Relaxed structures: La3NiAlS7

In La3NiAlS7, one Ni atom in 4 was replaced by Li, Au or Bi. All runs used one cell of 48 atoms, in which the atoms and the lattice relaxed.

La3NiAlS7 (P63), spin-polarized, not the ground state, relaxed in HSE12:
{"group": "P6_3", "cell": {"a": 10.105, "c": 6.153}, "sites": [["Al", "2b", "1/3", "2/3", 0.5969], ["La", "6c", 0.1444, 0.7698, 0.0197], ["Ni", "2a", 0, 0, 0.2117], ["S", "2b", "1/3", "2/3", 0.2365], ["S", "6c", 0.0887, 0.8639, 0.4512], ["S", "6c", 0.1003, 0.521, 0.7417]]}

Li substituting for Ni in La3NiAlS7 (P63), 1 in 4, spin-polarized, not the ground state, relaxed in r2SCAN:
{"group": "P3", "cell": {"a": 10.157, "c": 12.2}, "sites": [["Al", "1b", "1/3", "2/3", 0.203], ["Al", "1b", "1/3", "2/3", 0.7035], ["Al", "1c", "2/3", "1/3", 0.4538], ["Al", "1c", "2/3", "1/3", 0.9531], ["La", "3d", 0.1402, 0.3717, 0.9918], ["La", "3d", 0.1423, 0.3748, 0.4918], ["La", "3d", 0.3718, 0.2292, 0.2398], ["La", "3d", 0.3737, 0.2327, 0.7462], ["Li", "1a", 0, 0, 0.1356], ["Ni", "1a", 0, 0, 0.3874], ["Ni", "1a", 0, 0, 0.643], ["Ni", "1a", 0, 0, 0.8954], ["S", "1b", "1/3", "2/3", 0.3847], ["S", "1b", "1/3", "2/3", 0.885], ["S", "1c", "2/3", "1/3", 0.1344], ["S", "1c", "2/3", "1/3", 0.6357], ["S", "3d", 0.0837, 0.2194, 0.7691], ["S", "3d", 0.0901, 0.2278, 0.2759], ["S", "3d", 0.1004, 0.5805, 0.1311], ["S", "3d", 0.1005, 0.5815, 0.6321], ["S", "3d", 0.2178, 0.1332, 0.524], ["S", "3d", 0.232, 0.1445, 0.009], ["S", "3d", 0.5195, 0.1001, 0.8813], ["S", "3d", 0.5217, 0.101, 0.3811]]}

Li substituting for Ni in La3NiAlS7 (P63), 1 in 4, spin-polarized, not the ground state, relaxed in PBEsol:
{"group": "P3", "cell": {"a": 10.038, "c": 11.899}, "sites": [["Al", "1b", "1/3", "2/3", 0.2043], ["Al", "1b", "1/3", "2/3", 0.7046], ["Al", "1c", "2/3", "1/3", 0.4555], ["Al", "1c", "2/3", "1/3", 0.9542], ["La", "3d", 0.1401, 0.3704, 0.9931], ["La", "3d", 0.1424, 0.3731, 0.4942], ["La", "3d", 0.3707, 0.2275, 0.2422], ["La", "3d", 0.372, 0.2307, 0.7482], ["Li", "1a", 0, 0, 0.1329], ["Ni", "1a", 0, 0, 0.3858], ["Ni", "1a", 0, 0, 0.6401], ["Ni", "1a", 0, 0, 0.8918], ["S", "1b", "1/3", "2/3", 0.39], ["S", "1b", "1/3", "2/3", 0.8902], ["S", "1c", "2/3", "1/3", 0.1396], ["S", "1c", "2/3", "1/3", 0.6413], ["S", "3d", 0.0835, 0.2189, 0.7648], ["S", "3d", 0.0901, 0.2283, 0.2724], ["S", "3d", 0.0965, 0.5798, 0.6334], ["S", "3d", 0.0966, 0.5793, 0.1321], ["S", "3d", 0.2171, 0.1332, 0.5192], ["S", "3d", 0.2331, 0.1456, 0.0034], ["S", "3d", 0.5175, 0.096, 0.8827], ["S", "3d", 0.5199, 0.0972, 0.3825]]}

Au substituting for Ni in La3NiAlS7 (P63), 1 in 4, spin-polarized, not the ground state, relaxed in r2SCAN:
{"group": "P3", "cell": {"a": 10.122, "c": 12.365}, "sites": [["Al", "1b", "1/3", "2/3", 0.2034], ["Al", "1b", "1/3", "2/3", 0.7027], ["Al", "1c", "2/3", "1/3", 0.4525], ["Al", "1c", "2/3", "1/3", 0.9525], ["Au", "1a", 0, 0, 0.1372], ["La", "3d", 0.1441, 0.3748, 0.9888], ["La", "3d", 0.1447, 0.3742, 0.4939], ["La", "3d", 0.3736, 0.2282, 0.7418], ["La", "3d", 0.3739, 0.2293, 0.2407], ["Ni", "1a", 0, 0, 0.3928], ["Ni", "1a", 0, 0, 0.6424], ["Ni", "1a", 0, 0, 0.8909], ["S", "1b", "1/3", "2/3", 0.3834], ["S", "1b", "1/3", "2/3", 0.8824], ["S", "1c", "2/3", "1/3", 0.1324], ["S", "1c", "2/3", "1/3", 0.6325], ["S", "3d", 0.0884, 0.2232, 0.7725], ["S", "3d", 0.0917, 0.2305, 0.2798], ["S", "3d", 0.0992, 0.5782, 0.6322], ["S", "3d", 0.1002, 0.5791, 0.1302], ["S", "3d", 0.2229, 0.1346, 0.5249], ["S", "3d", 0.238, 0.145, 0.0108], ["S", "3d", 0.5221, 0.0999, 0.3801], ["S", "3d", 0.5223, 0.0995, 0.8807]]}

Au substituting for Ni in La3NiAlS7 (P63), 1 in 4, spin-polarized, not the ground state, relaxed in PBEsol:
{"group": "P3", "cell": {"a": 10.01, "c": 12.012}, "sites": [["Al", "1b", "1/3", "2/3", 0.2053], ["Al", "1b", "1/3", "2/3", 0.7047], ["Al", "1c", "2/3", "1/3", 0.4547], ["Al", "1c", "2/3", "1/3", 0.954], ["Au", "1a", 0, 0, 0.1309], ["La", "3d", 0.1419, 0.372, 0.9918], ["La", "3d", 0.1432, 0.3725, 0.4962], ["La", "3d", 0.3716, 0.228, 0.2428], ["La", "3d", 0.3719, 0.2275, 0.7456], ["Ni", "1a", 0, 0, 0.3872], ["Ni", "1a", 0, 0, 0.6402], ["Ni", "1a", 0, 0, 0.8895], ["S", "1b", "1/3", "2/3", 0.3896], ["S", "1b", "1/3", "2/3", 0.8889], ["S", "1c", "2/3", "1/3", 0.1383], ["S", "1c", "2/3", "1/3", 0.6391], ["S", "3d", 0.0864, 0.2211, 0.7679], ["S", "3d", 0.0918, 0.2326, 0.275], ["S", "3d", 0.0956, 0.578, 0.6341], ["S", "3d", 0.0965, 0.5785, 0.1318], ["S", "3d", 0.2204, 0.1344, 0.5199], ["S", "3d", 0.2411, 0.1492, 0.0014], ["S", "3d", 0.5196, 0.0955, 0.8823], ["S", "3d", 0.5198, 0.0964, 0.3818]]}

Bi substituting for Ni in La3NiAlS7 (P63), 1 in 4, spin-polarized, not the ground state, relaxed in r2SCAN:
{"group": "P3", "cell": {"a": 10.201, "c": 12.381}, "sites": [["Al", "1b", "1/3", "2/3", 0.2059], ["Al", "1b", "1/3", "2/3", 0.7022], ["Al", "1c", "2/3", "1/3", 0.4578], ["Al", "1c", "2/3", "1/3", 0.955], ["Bi", "1a", 0, 0, 0.1247], ["La", "3d", 0.1414, 0.3789, 0.9869], ["La", "3d", 0.1427, 0.3736, 0.4984], ["La", "3d", 0.3717, 0.2297, 0.7427], ["La", "3d", 0.3796, 0.2376, 0.2486], ["Ni", "1a", 0, 0, 0.3938], ["Ni", "1a", 0, 0, 0.6266], ["Ni", "1a", 0, 0, 0.8373], ["S", "1b", "1/3", "2/3", 0.3863], ["S", "1b", "1/3", "2/3", 0.8821], ["S", "1c", "2/3", "1/3", 0.1361], ["S", "1c", "2/3", "1/3", 0.6366], ["S", "3d", 0.0914, 0.2357, 0.7679], ["S", "3d", 0.0917, 0.234, 0.2837], ["S", "3d", 0.1004, 0.5799, 0.6334], ["S", "3d", 0.1033, 0.5825, 0.1305], ["S", "3d", 0.2262, 0.1384, 0.5227], ["S", "3d", 0.2573, 0.1568, 0.016], ["S", "3d", 0.5199, 0.1024, 0.3848], ["S", "3d", 0.5231, 0.1019, 0.8809]]}

Bi substituting for Ni in La3NiAlS7 (P63), 1 in 4, spin-polarized, not the ground state, relaxed in PBEsol:
{"group": "P3", "cell": {"a": 10.073, "c": 12.051}, "sites": [["Al", "1b", "1/3", "2/3", 0.2071], ["Al", "1b", "1/3", "2/3", 0.7027], ["Al", "1c", "2/3", "1/3", 0.4586], ["Al", "1c", "2/3", "1/3", 0.9556], ["Bi", "1a", 0, 0, 0.1229], ["La", "3d", 0.1407, 0.3772, 0.9877], ["La", "3d", 0.1421, 0.3712, 0.5005], ["La", "3d", 0.3699, 0.2276, 0.7436], ["La", "3d", 0.3775, 0.2361, 0.2507], ["Ni", "1a", 0, 0, 0.3926], ["Ni", "1a", 0, 0, 0.6322], ["Ni", "1a", 0, 0, 0.8575], ["S", "1b", "1/3", "2/3", 0.3917], ["S", "1b", "1/3", "2/3", 0.8867], ["S", "1c", "2/3", "1/3", 0.1409], ["S", "1c", "2/3", "1/3", 0.6414], ["S", "3d", 0.0891, 0.2301, 0.7642], ["S", "3d", 0.0913, 0.2367, 0.2792], ["S", "3d", 0.096, 0.5782, 0.6348], ["S", "3d", 0.0996, 0.5818, 0.1307], ["S", "3d", 0.2247, 0.1382, 0.5179], ["S", "3d", 0.2577, 0.1591, 0.0056], ["S", "3d", 0.5175, 0.0982, 0.3855], ["S", "3d", 0.5209, 0.0979, 0.8811]]}
